Cd3Be2Se4Te (R3m)

Cd3Be2Se4Te was modelled from Cd3Zn2Se4Te (R3m; itself made from CdSe by substitution) by replacing Zn by Be.

The DFT code relaxed the cell in r2SCAN, with the DFT code's soft PAW datasets, plane waves to 500 eV, Gaussian smearing of 0.02 eV. A copy was also relaxed with the hybrid HSE06, PBEsol and the hybrid HISS+SOC.

Computing times, on virtual CPUs of a shared AMD EPYC server
Method | k-points | One run
r2SCAN | 7×7×7 | 2.8 min on 1 CPU
PBEsol | 7×7×7 | 95 s on 1 CPU
r2SCAN+rVV10 | 7×7×7 | 85 s on 1 CPU
HSE06 | 4×4×4 | 1.8 min on 2 CPUs
HISS+SOC | 4×4×4 | 3.9 min on 16 CPUs
One run is the wall time to compute the 10-atom cell from scratch, at fixed geometry with those k-points, plus any analysis of its bands, orbitals and charges, which differs between methods. Semilocal runs correct the energies, forces and stresses of HSE06 and HISS+SOC for a coarse k-mesh, and a single run's time leaves them out.

HISS is a doubly range-separated hybrid on PBE, with exact exchange only at middle range. The HSE06 k-mesh is coarse, which can put its gap about 0.1 eV off.

data_Cd3Be2Se4Te
_symmetry_space_group_name_H-M 'R3m'
_symmetry_Int_Tables_number 160
_cell_length_a 4.099
_cell_length_b 4.099
_cell_length_c 51.983
_cell_angle_alpha 90
_cell_angle_beta 90
_cell_angle_gamma 120
loop_
_atom_site_label
_atom_site_fract_x
_atom_site_fract_y
_atom_site_fract_z
Be1 0 0 0.996
Be2 0 0 0.6079
Se1 0 0 0.3416
Se2 0 0 0.7469
Se3 0 0 0.1517
Se4 0 0 0.9535
Cd1 0 0 0.3922
Cd2 0 0 0.7971
Cd3 0 0 0.2016
Te1 0 0 0.5615

At 0 K, PBEsol finds no imaginary vibration at the zone centre.

Property | r2SCAN | HSE06 | PBEsol | HISS+SOC
Band gap (eV) | 0.55 | 0.93 | 0.06 | 0.92
Formation energy (eV/atom) | −0.614 | −0.615 | −0.457 | n/a
Volume per atom (Å³) | 25.21 | 25.18 | 24.55 | 24.88
Bulk modulus (GPa) | 53 | n/a | 54 | n/a
Harmonic-mean electron mass (m_e) | 0.141 | 0.153 | n/a | 0.170
Harmonic-mean hole mass (m_e) | 0.37 | 0.38 | n/a | 0.33
Shear modulus (GPa) | 18 | n/a | 18 | n/a
Debye temperature from elasticity (K) | 213 | n/a | 213 | n/a

In r2SCAN the gap is direct; the valence edge is mainly Te p; the conduction edge is mainly Cd s and Se s.